Relaxed structures: BaSCl

In BaSCl, every S atom was replaced by O, Se or Te. Each began in the structure of BaSCl, and the atoms and the lattice relaxed within its symmetry.

BaSCl (C2/m), unstable to distortion according to a learned potential, relaxed in r2SCAN (VASP):
{"group": "C2/m", "cell": {"a": 6.784, "b": 6.674, "c": 8.018, "beta": 101.13}, "sites": [["Ba", "4i", 0.2118, 0, 0.7514], ["Cl", "4g", 0, 0.2421, 0], ["S", "4i", 0.1198, 0.5, 0.6068]]}

BaOCl (C2/m), unstable to distortion according to a learned potential, relaxed in PBEsol (VASP):
{"group": "C2/m", "cell": {"a": 7.676, "b": 7.812, "c": 7.678, "beta": 106.12}, "sites": [["Ba", "4i", 0.1857, 0.5, 0.7913], ["Cl", "4g", 0, 0.2478, 0], ["O", "4i", 0.083, 0.5, 0.4658]]}

BaSeCl (C2/m), relaxed in PBEsol (VASP):
{"group": "C2/m", "cell": {"a": 6.709, "b": 6.713, "c": 8.064, "beta": 102.63}, "sites": [["Ba", "4i", 0.2062, 0, 0.7565], ["Cl", "4g", 0, 0.2401, 0], ["Se", "4i", 0.1382, 0.5, 0.6232]]}

BaSeCl (C2/m), relaxed in HSE06 (VASP):
{"group": "C2/m", "cell": {"a": 6.918, "b": 6.82, "c": 8.189, "beta": 101.03}, "sites": [["Ba", "4i", 0.2155, 0, 0.7606], ["Cl", "4g", 0, 0.2407, 0], ["Se", "4i", 0.1333, 0.5, 0.6167]]}

BaTeCl (C2/m), relaxed in PBEsol (VASP):
{"group": "C2/m", "cell": {"a": 6.907, "b": 6.951, "c": 8.413, "beta": 102.78}, "sites": [["Ba", "4i", 0.2093, 0, 0.7722], ["Cl", "4g", 0, 0.2379, 0], ["Te", "4i", 0.1557, 0.5, 0.635]]}

BaTeCl (C2/m), relaxed in HSE06 (VASP):
{"group": "C2/m", "cell": {"a": 7.049, "b": 7.048, "c": 8.61, "beta": 102.04}, "sites": [["Ba", "4i", 0.212, 0, 0.7755], ["Cl", "4g", 0, 0.2394, 0], ["Te", "4i", 0.1506, 0.5, 0.6304]]}

BaTeCl (C2/m), relaxed in LDA (SIESTA):
{"group": "C2/m", "cell": {"a": 6.847, "b": 6.882, "c": 8.298, "beta": 103.39}, "sites": [["Ba", "4i", 0.2075, 0, 0.7694], ["Cl", "4g", 0, 0.2361, 0], ["Te", "4i", 0.1584, 0.5, 0.6401]]}

BaSeCl (C2/m), held on the lattice of BaSCl, relaxed in r2SCAN (VASP):
{"group": "C2/m", "cell": {"a": 6.784, "b": 6.674, "c": 8.018, "beta": 101.12}, "sites": [["Ba", "4i", 0.2043, 0, 0.7555], ["Cl", "4g", 0, 0.2434, 0], ["Se", "4i", 0.1358, 0.5, 0.6204]]}

BaSeCl (C2/m), held on the lattice of BaSCl, relaxed in PBEsol (VASP):
{"group": "C2/m", "cell": {"a": 6.674, "b": 6.558, "c": 7.884, "beta": 101.26}, "sites": [["Ba", "4i", 0.2032, 0, 0.7538], ["Cl", "4g", 0, 0.2433, 0], ["Se", "4i", 0.1375, 0.5, 0.6233]]}

BaSeCl (C2/m), held on the lattice of BaSCl, relaxed in HSE06 (VASP):
{"group": "C2/m", "cell": {"a": 6.976, "b": 6.673, "c": 7.977, "beta": 98.97}, "sites": [["Ba", "4i", 0.2158, 0, 0.7596], ["Cl", "4g", 0, 0.2435, 0], ["Se", "4i", 0.1309, 0.5, 0.6157]]}
